Relaxed structures: K2PtH4

In K2PtH4, one K atom in 8 was replaced by Ca or Rb. All runs used one cell of 28 atoms, in which the atoms and the lattice relaxed.

Ca substituting for K in K2PtH4 (I4/mmm), 1 in 8, relaxed in PBEsol (GPAW):
{"group": "I-42m", "cell": {"a": 7.818, "c": 15.399}, "sites": [["Ca", "2a", 0, 0, 0], ["H", "16j", 0.0182, 0.2307, 0.8861], ["H", "16j", 0.0601, 0.2651, 0.3771], ["K", "2b", 0, 0, 0.5], ["K", "4c", 0, 0.5, 0], ["K", "4d", 0, 0.5, 0.25], ["K", "4e", 0, 0, 0.2558], ["Pt", "8i", 0.2299, 0.2299, 0.8826]]}

Rb substituting for K in K2PtH4 (I4/mmm), 1 in 8, relaxed in PBEsol (GPAW):
{"group": "I-42m", "cell": {"a": 8.06, "c": 15.435}, "sites": [["H", "16j", 0.0425, 0.2478, 0.3765], ["H", "16j", 0.0482, 0.2535, 0.8702], ["K", "2b", 0, 0, 0.5], ["K", "4c", 0, 0.5, 0], ["K", "4d", 0, 0.5, 0.25], ["K", "4e", 0, 0, 0.2511], ["Pt", "8i", 0.2471, 0.2471, 0.3734], ["Rb", "2a", 0, 0, 0]]}
